Relaxed structures: FeTeS

Films of FeTeS with (010) faces were cut to different thicknesses. Each has the bulk's composition, and bare surfaces. Indices refer to the conventional cell of the ordered crystal (P21/c). The in-plane lattice was held at the bulk's, and all atoms relaxed.

The (010) surface of FeTeS (P21/c), 5.9 Å film, relaxed in PBE (VASP) (doubtful):
12
Lattice="5.9692 -0.0052 0 -0.481 5.869 0 0 0 17.506" pbc="T T F"
Te 4.901 1.973 6.312
S 3.671 4.912 6.801
Fe 2.838 3.005 7.378
Fe 5.793 0.105 7.718
Te 0.535 3.717 7.854
S 1.951 0.942 7.95
S 4.936 0.939 9.556
Te 3.52 3.714 9.652
Fe 2.809 0.108 9.788
Fe -0.147 3.007 10.128
S 0.687 4.915 10.705
Te 1.916 1.976 11.194

The (010) surface of FeTeS (P21/c), 8.9 Å film, relaxed in PBE (VASP) (doubtful):
18
Lattice="5.9692 -0.0052 0 -0.481 5.869 0 0 0 20.468" pbc="T T F"
Te 4.986 1.874 6.322
S 3.685 4.837 6.756
Fe 2.868 2.881 7.306
Fe 5.84 0.003 7.736
Te 0.579 3.631 7.885
S 2.065 0.784 8.041
S 5.024 0.878 9.532
Te 3.539 3.754 9.477
Fe 2.985 -0.003 10.234
Fe -0.24 2.934 10.234
S 0.464 4.985 10.936
Te 1.949 2.109 10.991
S 3.423 5.08 12.427
Te 4.909 2.233 12.583
Fe -0.351 5.86 12.732
Fe 2.62 2.982 13.162
S 1.803 1.027 13.712
Te 0.502 3.99 14.146

The (010) surface of FeTeS (P21/c), 11.8 Å film, relaxed in PBE (VASP) (doubtful):
24
Lattice="5.9692 -0.0052 0 -0.481 5.869 0 0 0 23.43" pbc="T T F"
Te 4.871 2.29 6.167
S 3.465 5.151 6.729
S 1.832 1.134 7.073
Fe 2.734 3.191 7.156
Fe 5.737 0.282 7.452
Te 0.462 3.893 7.873
S 4.989 0.75 9.426
Te 3.557 3.546 9.44
Fe -0.183 2.736 10.146
Fe 2.787 5.575 10.594
Te 2 1.866 10.999
S 0.679 4.768 10.991
Te 4.985 1.863 12.431
S 3.663 4.766 12.439
Fe -0.198 5.577 12.836
Fe 2.801 2.733 13.285
S 2.005 0.753 14.004
Te 0.572 3.548 13.99
Te 3.446 3.891 15.557
Fe 2.752 0.285 15.978
Fe -0.25 3.194 16.274
S 4.817 1.132 16.357
S 0.48 5.154 16.701
Te 1.886 2.293 17.263
